Relaxed structures: Ga6N3AsP2

The amount of Zn in Ga6N3AsP2 was varied, by putting it in place of one Ga atom (next to 3 N) in cells of 36 and 12 atoms. In each cell the atoms and the lattice relaxed.

Zn substituting for Ga (next to 3 N) in Ga6N3AsP2 (P31m), 5.56% Zn, relaxed in LDA (VASP):
{"group": "R3m", "cell": {"a": 10.42, "c": 17.66}, "sites": [["As", "3a", 0, 0, 0.2103], ["As", "3a", 0, 0, 0.5449], ["As", "3a", 0, 0, 0.8807], ["Ga", "3a", 0, 0, 0.3474], ["Ga", "3a", 0, 0, 0.6815], ["Ga", "9b", 0.1031, 0.5515, 0.8175], ["Ga", "9b", 0.1047, 0.5523, 0.1516], ["Ga", "9b", 0.1082, 0.5541, 0.4842], ["Ga", "18c", 0.0028, 0.3338, 0.0108], ["N", "9b", 0.0988, 0.5494, 0.7093], ["N", "9b", 0.1083, 0.5542, 0.3747], ["N", "9b", 0.1094, 0.5547, 0.0419], ["P", "18c", 0.0005, 0.3345, 0.5442], ["Zn", "3a", 0, 0, 0.0171]]}

Zn substituting for Ga (next to 3 N) in Ga6N3AsP2 (P31m), 16.7% Zn, relaxed in LDA (VASP):
{"group": "P31m", "cell": {"a": 5.938, "c": 5.973}, "sites": [["As", "1a", 0, 0, 0.3576], ["Ga", "2b", "1/3", "2/3", 0.9642], ["Ga", "3c", 0, 0.3409, 0.5558], ["N", "3c", 0, 0.3513, 0.8738], ["P", "2b", "1/3", "2/3", 0.363], ["Zn", "1a", 0, 0, 0.9491]]}
